Crystal record: Hf4P5 (I4/m)

This crystal was built from Ti4N5 (I4/m) by replacing N by P, then replacing Ti by Hf.

Method
The geometry is from r2SCAN (VASP, 450 eV cutoff) under symmetry constraints. Single-point runs followed with the hybrid HSE06 (VASP). Values from PBEsol (GPAW) and the machine-learned potential PET-MAD-S 1.6 follow a separate relaxation.

Computing times, on virtual CPUs of a shared AMD EPYC server
Method | k-points | One run
r2SCAN (VASP) | 8×8×8 | not given
PBEsol (GPAW) | 8×8×8 | 3.1 min on 6 CPUs
MS-B86bl (VASP) | 8×8×8 | not given
TPSS (VASP) | 8×8×8 | not given
HSE06 (VASP) | 8×8×8 | not given
PET-MAD-S 1.6 | n/a | under 1 s on 1 CPU
One run is the wall time to compute the 9-atom cell from scratch, at fixed geometry with those k-points, plus any analysis of its bands, orbitals and charges, which differs between methods. HSE06 (VASP) takes its exact exchange from every second k-point along each axis.

The formation energy's elemental references include orthorhombic P. Optical values are for the mean permittivity over polarisations, from direct transitions, broadened by 0.1 eV or more, and lack excitons, local fields and phonons. They have a k-mesh of their own (12×12×12), which can leave them a few per cent off. Free electrons have Gaussian fillings of 0.2 eV here, and an assumed damping of 0.1 eV. In tests on known metals, the reflectance of orange or red light was typically 5 points off, but up to 30 in coloured ones such as copper and gold. In tests on known crystals, the index and extinction at 193 nm were typically 0.1 off, and at times 0.6. HSE06 tends to make a metal's bands too wide and its moments too large, so a GGA is often nearer to measurement. The density of states is a broadened average over interpolated bands, and can be 20% or more from the value at the Fermi level itself.

Structure
Tetragonal, I4/m (No. 87), with a = 8.208 Å, c = 5.207 Å
P 2a (0, 0, 0), 8h (0.402, 0.203, 0)
Hf 8h (0.100, 0.296, 0)

Properties
Formation energy (eV/atom): r2SCAN gives −1.228, PBEsol gives −1.117, PET-MAD-S 1.6 gives −1.258
Volume per atom (Å³): r2SCAN gives 19.49, PBEsol gives 18.95, PET-MAD-S 1.6 gives 19.19
Reflectance at 589 nm (%): r2SCAN gives 38.0, PBEsol gives 40.9
Refractive index at 589 nm: r2SCAN gives 3.24, PBEsol gives 3.37
Extinction coefficient at 193 nm: r2SCAN gives 2.21, PBEsol gives 2.27
Bulk modulus (GPa): PET-MAD-S 1.6 gives 107
Density of states within 0.4 eV of E_F (states/eV per atom): r2SCAN gives 0.25, HSE06 gives 0.20, PBEsol gives 0.31

It has no band gap in r2SCAN, and the states at the Fermi level are mainly Hf d and P p. It has none in HSE06 either.

Stability
At 0 K, PET-MAD-S 1.6 finds no imaginary vibration in a supercell of 72 atoms.